Relaxed structures: InNbO4

In InNbO4, every In atom was replaced by Tl or Bi. Each began in the structure of InNbO4, and the atoms and the lattice relaxed within its symmetry.

InNbO4 (P2/c), relaxed in HSE12s+SOC:
{"group": "P2/c", "cell": {"a": 4.823, "b": 5.756, "c": 5.119, "beta": 91.15}, "sites": [["In", "2e", 0, 0.1805, 0.75], ["Nb", "2f", 0.5, 0.3231, 0.25], ["O", "4g", 0.2401, 0.121, 0.0993], ["O", "4g", 0.2865, 0.3964, 0.562]]}

TlNbO4 (P2/c), relaxed in HSE12s+SOC:
{"group": "P2/c", "cell": {"a": 4.942, "b": 5.862, "c": 5.17, "beta": 91.93}, "sites": [["Nb", "2f", 0.5, 0.3231, 0.25], ["O", "4g", 0.2454, 0.1241, 0.1035], ["O", "4g", 0.292, 0.4016, 0.5552], ["Tl", "2e", 0, 0.1931, 0.75]]}

BiNbO4 (P2/c), relaxed in HSE12s+SOC:
{"group": "P2/c", "cell": {"a": 5.235, "b": 5.615, "c": 5.347, "beta": 96.3}, "sites": [["Bi", "2e", 0, 0.2171, 0.75], ["Nb", "2f", 0.5, 0.3207, 0.25], ["O", "4g", 0.2509, 0.1018, 0.1164], ["O", "4g", 0.2881, 0.4251, 0.5125]]}

BiNbO4 (P2/c), held on the lattice of InNbO4, relaxed in HSE06:
{"group": "P2/c", "cell": {"a": 4.844, "b": 5.791, "c": 5.14, "beta": 91.12}, "sites": [["Bi", "2e", 0, 0.219, 0.75], ["Nb", "2f", 0.5, 0.3108, 0.25], ["O", "4g", 0.2601, 0.0979, 0.1017], ["O", "4g", 0.2653, 0.4439, 0.5005]]}

BiNbO4 (P2/c), held on the lattice of InNbO4, relaxed in PBEsol:
{"group": "P2/c", "cell": {"a": 4.849, "b": 5.796, "c": 5.143, "beta": 91.01}, "sites": [["Bi", "2e", 0, 0.2204, 0.75], ["Nb", "2f", 0.5, 0.3099, 0.25], ["O", "4g", 0.2603, 0.0947, 0.1], ["O", "4g", 0.2629, 0.4485, 0.4969]]}

BiNbO4 (P2/c), held on the lattice of InNbO4, relaxed in r2SCAN:
{"group": "P2/c", "cell": {"a": 4.858, "b": 5.798, "c": 5.153, "beta": 91.02}, "sites": [["Bi", "2e", 0, 0.2211, 0.75], ["Nb", "2f", 0.5, 0.3078, 0.25], ["O", "4g", 0.2602, 0.0946, 0.0988], ["O", "4g", 0.2636, 0.4459, 0.4964]]}

BiNbO4 (P2/c), held on the lattice of InNbO4, relaxed in HSE12s+SOC:
{"group": "P2/c", "cell": {"a": 4.823, "b": 5.756, "c": 5.119, "beta": 91.15}, "sites": [["Bi", "2e", 0, 0.2178, 0.75], ["Nb", "2f", 0.5, 0.3114, 0.25], ["O", "4g", 0.2599, 0.0976, 0.1016], ["O", "4g", 0.2658, 0.4438, 0.5014]]}
